Relaxed structures: BaSrPtO3

In BaSrPtO3, one O atom in 18 (site 2 of 3) was replaced by P, Cl or Se. All runs used one cell of 36 atoms, in which the atoms and the lattice relaxed.

BaSrPtO3 (C2/m), relaxed in r2SCAN:
{"group": "C2/m", "cell": {"a": 13.577, "b": 4.006, "c": 7.555, "beta": 106.12}, "sites": [["Ba", "4i", 0.1444, 0, 0.0744], ["O", "4i", 0.0007, 0, 0.7119], ["O", "4i", 0.1575, 0.5, 0.8185], ["O", "4i", 0.1594, 0.5, 0.3397], ["Pt", "4i", 0.0005, 0.5, 0.2544], ["Sr", "4i", 0.148, 0, 0.5717]]}

BaSrPtO3 (C2/m), relaxed in r2SCAN+D3(BJ)-ATM:
{"group": "C2/m", "cell": {"a": 13.544, "b": 3.998, "c": 7.515, "beta": 106.07}, "sites": [["Ba", "4i", 0.1444, 0, 0.0742], ["O", "4i", 0.0007, 0, 0.712], ["O", "4i", 0.1577, 0.5, 0.8184], ["O", "4i", 0.1595, 0.5, 0.34], ["Pt", "4i", 0.0006, 0.5, 0.2545], ["Sr", "4i", 0.1482, 0, 0.5719]]}

BaSrPtO3 (C2/m), relaxed in CAM-B3LYP:
{"group": "C2/m", "cell": {"a": 13.596, "b": 4.034, "c": 7.557, "beta": 106.0}, "sites": [["Ba", "4i", 0.1454, 0, 0.0759], ["O", "4i", 0.0002, 0, 0.2801], ["O", "4i", 0.1568, 0.5, 0.817], ["O", "4i", 0.1588, 0.5, 0.3404], ["Pt", "4i", 0.0004, 0.5, 0.2587], ["Sr", "4i", 0.1477, 0, 0.5714]]}

P substituting for O (site 2 of 3) in BaSrPtO3 (C2/m), 1 in 18, spin-polarized, relaxed in r2SCAN:
36
Lattice="2.187 -3.9969 -7.3623 -4.7225 2.026 -7.3508 6.9191 6.0341 -0.0446" pbc="T T T"
O 1.806 2.007 -13.379
Pt 3.839 2.048 -12.876
O 3.572 4.06 -12.705
O -1.123 0.054 -12.297
Sr 1.509 0.173 -11.668
Sr 4.873 4.06 -10.581
Sr -1.688 2.01 -10.545
P 0.679 -1.965 -9.865
O 0.75 1.979 -9.903
O 3.032 0.023 -9.469
O 2.596 4.041 -9.469
Pt 2.73 2.008 -9.263
Pt 2.747 6.075 -9.258
O -2.192 -0.018 -8.657
O 4.704 2.056 -8.698
Ba 0.384 4.036 -7.931
Ba 0.283 0.164 -7.802
Ba 7.187 1.901 -7.818
Ba 4 -0.004 -6.856
Ba 4.029 4.036 -6.867
Ba -2.864 2.062 -6.76
O -0.324 2.088 -6.067
O 6.506 4.049 -6.027
Pt 1.613 -1.989 -5.512
Pt 1.668 2.038 -5.503
O 1.554 0.024 -5.262
O 1.699 4.044 -5.238
O 3.65 2.002 -4.886
O 3.632 6.069 -4.941
Sr -0.724 -0.155 -4.25
Sr 6.048 2.017 -4.234
Sr 3.05 4.043 -3.168
O 5.491 4.087 -2.554
O 0.853 -0.007 -2.079
Pt 0.629 2.003 -1.901
O 2.704 2.019 -1.353

P substituting for O (site 2 of 3) in BaSrPtO3 (C2/m), 1 in 18, spin-polarized, relaxed in PBEsol:
36
Lattice="2.1699 -3.9706 -7.302 -4.6822 1.9971 -7.2811 6.8592 5.9758 -0.036" pbc="T T T"
O 1.787 1.964 -13.268
O 3.519 3.999 -12.597
O -1.105 0.03 -12.186
Sr 1.491 0.156 -11.547
Sr 4.832 4.007 -10.487
Sr -1.665 1.977 -10.44
P 0.655 -1.969 -9.789
O 0.744 1.955 -9.804
O 3.026 0.012 -9.386
O 2.554 3.992 -9.401
Pt 2.707 1.981 -9.161
Pt 2.719 6.003 -9.147
O -2.172 -0.026 -8.562
O 4.673 2.029 -8.607
Ba 7.121 1.878 -7.76
Ba 0.383 3.986 -7.85
Ba 0.276 0.15 -7.735
Ba 3.971 -0.017 -6.798
Ba 3.998 3.989 -6.8
Ba -2.831 2.03 -6.692
O -0.328 2.058 -5.999
O 6.457 4.004 -5.995
Pt 1.608 -1.981 -5.486
Pt 1.654 2.011 -5.462
Pt 1.638 5.975 -5.477
O 1.543 0.013 -5.193
O 1.686 3.995 -5.155
O 3.601 5.995 -4.906
O 3.621 1.975 -4.85
Sr -0.722 -0.162 -4.203
Sr 5.987 1.991 -4.205
Sr 3.037 4.004 -3.128
O 5.44 4.032 -2.517
O 0.865 -0.007 -2.056
Pt 0.62 1.985 -1.868
O 2.685 1.998 -1.326

P substituting for O (site 2 of 3) in BaSrPtO3 (C2/m), 1 in 18, spin-polarized, relaxed in r2SCAN+D3(BJ)-ATM:
36
Lattice="2.1714 -3.9859 -7.3176 -4.7178 2.0269 -7.3183 6.9016 6.027 -0.0402" pbc="T T T"
O 1.785 2.015 -13.307
Pt 3.815 2.057 -12.803
O 3.547 4.064 -12.634
O -1.132 0.064 -12.236
Sr 1.49 0.182 -11.606
Sr -1.692 2.008 -10.492
Sr 4.851 4.059 -10.519
O 0.733 1.984 -9.85
P 0.661 -1.952 -9.811
O 3.016 0.028 -9.41
O 2.571 4.041 -9.415
Pt 2.71 2.012 -9.213
Pt 2.73 6.069 -9.213
O 4.685 2.06 -8.651
O -2.191 -0.017 -8.62
Ba 0.373 4.034 -7.887
Ba 0.274 0.17 -7.762
Ba 7.16 1.902 -7.774
Ba 3.982 0.004 -6.812
Ba 4.01 4.036 -6.828
Ba -2.866 2.064 -6.731
O -0.335 2.089 -6.025
O 6.479 4.048 -5.992
Pt 1.602 -1.983 -5.482
Pt 1.656 2.041 -5.468
O 1.54 0.028 -5.231
O 1.707 4.045 -5.214
O 3.634 2 -4.855
O 3.62 6.071 -4.909
Sr -0.735 -0.151 -4.228
Sr 6.024 2.019 -4.207
Sr 3.043 4.04 -3.147
O 5.473 4.082 -2.538
O 0.851 -0.006 -2.059
Pt 0.627 2.001 -1.894
O 2.697 2.016 -1.346

P substituting for O (site 2 of 3) in BaSrPtO3 (C2/m), 1 in 18, spin-polarized, relaxed in CAM-B3LYP:
36
Lattice="2.1618 -4.0313 -7.33 -4.7577 2.047 -7.3472 6.935 6.0965 -0.0218" pbc="T T T"
O 1.768 2.058 -13.324
Pt 3.787 2.079 -12.801
O 3.613 4.108 -12.671
O -1.184 0.077 -12.284
Sr 1.444 0.218 -11.619
Sr -1.749 2.031 -10.527
Sr 4.875 4.097 -10.53
P 0.68 -1.986 -9.868
O 0.726 2.037 -9.87
O 2.962 0.033 -9.377
O 2.622 4.086 -9.369
Pt 2.714 2.043 -9.246
Pt 2.729 6.133 -9.246
O 4.677 2.084 -8.661
O -2.24 -0.02 -8.646
Ba 0.346 4.077 -7.91
Ba 0.246 0.189 -7.804
Ba 7.173 1.916 -7.795
Ba 3.986 0.017 -6.806
Ba 4.017 4.076 -6.82
Ba -2.888 2.08 -6.738
O -0.352 2.116 -6.006
O 6.506 4.069 -5.996
Pt 1.582 -2.007 -5.473
Pt 1.628 2.061 -5.429
O 1.531 0.024 -5.334
O 1.678 4.089 -5.306
O 3.607 6.123 -4.923
O 3.62 2.022 -4.835
Sr -0.757 -0.201 -4.23
Sr 6.058 2.044 -4.181
Sr 3.022 4.085 -3.163
O 5.5 4.098 -2.533
O 0.809 -0.004 -2.011
Pt 0.667 2.03 -1.912
O 2.702 2.04 -1.336

Cl substituting for O (site 2 of 3) in BaSrPtO3 (C2/m), 1 in 18, relaxed in r2SCAN:
36
Lattice="2.11 -4.0968 -7.2402 -4.7239 2.0561 -7.2675 6.8365 6.156 0.018" pbc="T T T"
O 1.69 2.059 -13.174
Pt 3.708 2.067 -12.625
O 3.506 4.116 -12.499
O -1.147 0.007 -12.051
Sr 1.371 0.203 -11.481
Sr -1.805 2.01 -10.367
Sr 4.724 4.126 -10.389
Cl 0.588 -2.041 -9.809
O 0.66 2.035 -9.732
O 2.712 0.012 -9.294
O 2.562 4.109 -9.241
Pt 2.661 2.05 -9.111
Pt 2.665 6.17 -9.094
O -2.176 -0.003 -8.563
O 4.653 2.072 -8.557
Ba 0.333 4.1 -7.778
Ba 0.295 0.167 -7.698
Ba 7.119 1.921 -7.676
Ba 3.902 0.029 -6.692
Ba -2.89 2.05 -6.653
Ba 3.931 4.096 -6.725
O -0.404 2.072 -5.91
O 6.424 4.112 -5.949
Pt 1.588 -2.052 -5.414
Pt 1.593 2.062 -5.349
O 1.546 0.001 -5.213
O 1.573 4.115 -5.226
O 3.581 2.053 -4.752
O 3.583 6.163 -4.778
Sr -0.744 -0.217 -4.211
Sr 5.963 2.055 -4.099
Sr 2.929 4.144 -3.11
O 5.391 4.121 -2.465
O 0.594 -0.008 -2.032
Pt 0.705 2.049 -1.826
O 2.624 2.048 -1.271

Cl substituting for O (site 2 of 3) in BaSrPtO3 (C2/m), 1 in 18, relaxed in PBEsol:
36
Lattice="2.0902 -4.0573 -7.1862 -4.6787 2.0359 -7.2128 6.772 6.0968 0.0177" pbc="T T T"
O 1.674 2.032 -13.09
Pt 3.679 2.047 -12.551
O 3.441 4.077 -12.401
O -1.129 0.003 -11.966
Sr 1.357 0.198 -11.398
Sr -1.783 1.989 -10.28
Sr 4.68 4.086 -10.316
Cl 0.585 -2.021 -9.729
O 0.653 2.014 -9.65
O 2.682 0.012 -9.244
O 2.522 4.07 -9.198
Pt 2.635 2.031 -9.021
Pt 2.639 6.109 -9.005
O -2.148 -0.002 -8.484
O 4.615 2.052 -8.478
Ba 0.33 4.06 -7.717
Ba 0.294 0.16 -7.641
Ba 7.051 1.908 -7.622
Ba 3.899 4.058 -6.674
Ba 3.87 0.028 -6.639
Ba -2.857 2.03 -6.604
O -0.404 2.055 -5.881
O 6.363 4.079 -5.924
Pt 1.58 -2.031 -5.396
Pt 1.584 2.043 -5.337
O 1.538 0.002 -5.147
O 1.574 4.075 -5.15
O 3.551 2.033 -4.731
O 3.557 6.109 -4.748
Sr -0.742 -0.214 -4.184
Sr 5.895 2.033 -4.075
Sr 2.907 4.105 -3.071
O 5.34 4.081 -2.437
O 0.582 -0.009 -2.042
Pt 0.687 2.029 -1.787
O 2.603 2.026 -1.243

Cl substituting for O (site 2 of 3) in BaSrPtO3 (C2/m), 1 in 18, relaxed in r2SCAN+D3(BJ)-ATM:
36
Lattice="2.0967 -4.0886 -7.2012 -4.7193 2.0522 -7.2358 6.8189 6.1442 0.0251" pbc="T T T"
O 1.67 2.054 -13.105
Pt 3.685 2.063 -12.555
O 3.483 4.108 -12.435
O -1.156 0.007 -11.988
Sr 1.353 0.2 -11.423
Sr -1.808 2.007 -10.315
Sr 4.705 4.118 -10.333
Cl 0.574 -2.037 -9.76
O 0.646 2.033 -9.684
O 2.688 0.012 -9.242
O 2.546 4.102 -9.191
Pt 2.645 2.047 -9.064
Pt 2.649 6.157 -9.048
O -2.176 -0.003 -8.523
O 4.634 2.068 -8.512
Ba 0.286 0.167 -7.659
Ba 0.323 4.092 -7.737
Ba 7.092 1.919 -7.632
Ba 3.885 0.03 -6.654
Ba 3.914 4.088 -6.686
Ba -2.89 2.046 -6.625
O -0.414 2.071 -5.873
O 6.4 4.103 -5.916
Pt 1.578 -2.048 -5.386
Pt 1.582 2.058 -5.315
O 1.539 0.001 -5.185
O 1.571 4.108 -5.193
O 3.568 2.048 -4.722
O 3.571 6.154 -4.747
Sr -0.75 -0.215 -4.193
Sr 5.942 2.051 -4.074
Sr 2.921 4.135 -3.085
O 5.373 4.111 -2.449
O 0.586 -0.007 -2.021
Pt 0.7 2.045 -1.819
O 2.618 2.045 -1.265

Cl substituting for O (site 2 of 3) in BaSrPtO3 (C2/m), 1 in 18, relaxed in HSE06:
36
Lattice="2.1098 -4.0933 -7.2278 -4.7065 2.0542 -7.25 6.8188 6.1504 0.0133" pbc="T T T"
O 1.699 2.057 -13.146
Pt 3.702 2.062 -12.595
O 3.538 4.11 -12.497
O -1.145 0.011 -12.034
Sr 1.383 0.206 -11.46
Sr -1.796 2.007 -10.355
Sr 4.719 4.12 -10.371
Cl 0.599 -2.04 -9.784
O 0.671 2.031 -9.712
O 2.718 0.011 -9.244
O 2.571 4.105 -9.201
Pt 2.659 2.049 -9.102
Pt 2.663 6.162 -9.086
O -2.175 -0.01 -8.548
O 4.636 2.073 -8.544
Ba 0.33 4.095 -7.769
Ba 0.287 0.174 -7.684
Ba 7.098 1.914 -7.662
Ba 3.894 0.028 -6.68
Ba 3.927 4.092 -6.712
Ba -2.878 2.051 -6.63
O -0.391 2.071 -5.906
O 6.411 4.106 -5.928
Pt 1.58 -2.048 -5.393
Pt 1.589 2.06 -5.332
O 1.578 4.111 -5.254
O 1.548 0.002 -5.244
O 3.569 6.156 -4.777
O 3.57 2.05 -4.747
Sr -0.733 -0.222 -4.198
Sr 5.957 2.054 -4.094
Sr 2.921 4.142 -3.114
O 5.384 4.121 -2.46
O 0.601 -0.007 -1.992
Pt 0.703 2.048 -1.834
O 2.61 2.048 -1.273

Se substituting for O (site 2 of 3) in BaSrPtO3 (C2/m), 1 in 18, relaxed in r2SCAN:
36
Lattice="2.1828 -4.0155 -7.3664 -4.7482 2.0154 -7.3544 6.939 6.04 -0.023" pbc="T T T"
O 1.779 1.991 -13.381
Pt 3.818 2.026 -12.878
O 3.547 4.036 -12.686
O -1.158 0.017 -12.292
Sr 1.513 0.17 -11.66
Sr 4.821 4.049 -10.567
Sr -1.711 1.976 -10.542
Se 0.613 -2 -9.932
O 0.75 1.969 -9.893
O 3.014 0.012 -9.503
O 2.575 4.032 -9.43
Pt 2.735 1.996 -9.245
Pt 2.743 6.07 -9.227
O 4.712 2.046 -8.686
O -2.219 -0.02 -8.644
Ba 0.37 4.027 -7.915
Ba 0.286 0.16 -7.8
Ba 7.205 1.891 -7.81
Ba 4.001 -0.009 -6.84
Ba 4.031 4.029 -6.847
Ba -2.873 2.04 -6.736
O -0.332 2.09 -6.044
O 6.525 4.033 -6.046
Pt 1.608 -2.01 -5.525
Pt 1.663 2.032 -5.49
O 1.585 0.008 -5.265
O 1.709 4.039 -5.238
O 3.649 1.995 -4.869
O 3.61 6.06 -4.94
Sr -0.706 -0.193 -4.254
Sr 6.049 2.008 -4.208
Sr 3.057 4.065 -3.165
O 5.508 4.076 -2.536
O 0.826 -0.009 -2.123
Pt 0.709 2.007 -1.85
O 2.713 2.012 -1.322

Se substituting for O (site 2 of 3) in BaSrPtO3 (C2/m), 1 in 18, relaxed in PBEsol:
36
Lattice="2.1681 -3.9757 -7.3105 -4.7007 1.9953 -7.2938 6.8777 5.9811 -0.0277" pbc="T T T"
O 1.769 1.967 -13.29
Pt 3.795 2.006 -12.796
O 3.491 3.997 -12.594
O -1.131 0.014 -12.198
Sr 1.512 0.168 -11.569
Sr -1.678 1.954 -10.453
Sr 4.775 4.01 -10.491
Se 0.602 -1.979 -9.861
O 0.748 1.945 -9.809
O 3.009 0.012 -9.438
O 2.525 3.992 -9.379
Pt 2.715 1.979 -9.157
Pt 2.724 6.007 -9.14
O -2.184 -0.022 -8.563
O 4.683 2.03 -8.609
Ba 0.369 3.987 -7.85
Ba 7.142 1.877 -7.757
Ba 0.286 0.153 -7.738
Ba 3.975 -0.011 -6.79
Ba 4.003 3.992 -6.796
Ba -2.836 2.02 -6.681
O -0.332 2.07 -6.005
O 6.47 4 -6.022
Pt 1.603 -1.99 -5.503
Pt 1.655 2.013 -5.469
O 1.579 0.009 -5.2
O 1.718 4 -5.173
O 3.589 6.006 -4.907
O 3.622 1.974 -4.845
Sr -0.697 -0.192 -4.22
Sr 5.984 1.987 -4.19
Sr 3.046 4.028 -3.132
O 5.461 4.039 -2.512
O 0.835 -0.01 -2.117
Pt 0.695 1.987 -1.818
O 2.692 1.991 -1.301

Se substituting for O (site 2 of 3) in BaSrPtO3 (C2/m), 1 in 18, relaxed in r2SCAN+D3(BJ)-ATM:
36
Lattice="2.1709 -4.0085 -7.3264 -4.7423 2.012 -7.3204 6.9212 6.0297 -0.017" pbc="T T T"
O 1.761 1.988 -13.309
Pt 3.797 2.024 -12.807
O 3.524 4.029 -12.617
O -1.163 0.016 -12.226
Sr 1.498 0.167 -11.602
Sr -1.713 1.97 -10.487
Sr 4.801 4.041 -10.507
Se 0.598 -1.995 -9.879
O 0.738 1.965 -9.842
O 3 0.011 -9.452
O 2.554 4.025 -9.378
Pt 2.719 1.994 -9.196
Pt 2.726 6.058 -9.177
O -2.217 -0.02 -8.606
O 4.695 2.045 -8.642
Ba 0.36 4.02 -7.871
Ba 0.279 0.162 -7.76
Ba 7.179 1.886 -7.766
Ba 3.985 -0.009 -6.801
Ba 4.016 4.022 -6.809
Ba -2.874 2.036 -6.706
O -0.341 2.085 -6.005
O 6.502 4.026 -6.01
Pt 1.6 -2.009 -5.496
Pt 1.653 2.029 -5.457
O 1.578 0.007 -5.236
O 1.713 4.033 -5.215
O 3.599 6.054 -4.907
O 3.635 1.989 -4.839
Sr -0.71 -0.19 -4.236
Sr 6.026 2.004 -4.183
Sr 3.052 4.058 -3.145
O 5.491 4.069 -2.518
O 0.826 -0.008 -2.106
Pt 0.704 2.004 -1.84
O 2.706 2.009 -1.315

Se substituting for O (site 2 of 3) in BaSrPtO3 (C2/m), 1 in 18, relaxed in HSE06:
36
Lattice="2.1771 -4.0128 -7.3419 -4.7411 2.0136 -7.3312 6.9254 6.0346 -0.0209" pbc="T T T"
O 1.779 1.989 -13.333
Pt 3.8 2.024 -12.828
O 3.56 4.03 -12.653
O -1.174 0.018 -12.264
Sr 1.512 0.167 -11.623
Sr -1.721 1.971 -10.514
Sr 4.816 4.042 -10.528
Se 0.618 -2.001 -9.895
O 0.755 1.966 -9.858
O 2.999 0.011 -9.442
O 2.583 4.028 -9.369
Pt 2.73 1.996 -9.22
Pt 2.736 6.062 -9.201
O 4.692 2.048 -8.654
O -2.226 -0.027 -8.618
Ba 0.363 4.023 -7.894
Ba 0.275 0.164 -7.781
Ba 7.18 1.887 -7.781
Ba 3.991 -0.01 -6.813
Ba 4.025 4.027 -6.821
Ba -2.87 2.038 -6.706
O -0.323 2.087 -6.029
O 6.511 4.027 -6.011
Pt 1.592 -2.01 -5.498
Pt 1.656 2.029 -5.463
O 1.58 0.007 -5.296
O 1.709 4.036 -5.269
O 3.631 1.989 -4.851
O 3.587 6.058 -4.929
Sr -0.7 -0.194 -4.236
Sr 6.042 2.006 -4.184
Sr 3.04 4.063 -3.164
O 5.504 4.075 -2.52
O 0.824 -0.007 -2.076
Pt 0.721 2.007 -1.853
O 2.707 2.014 -1.318
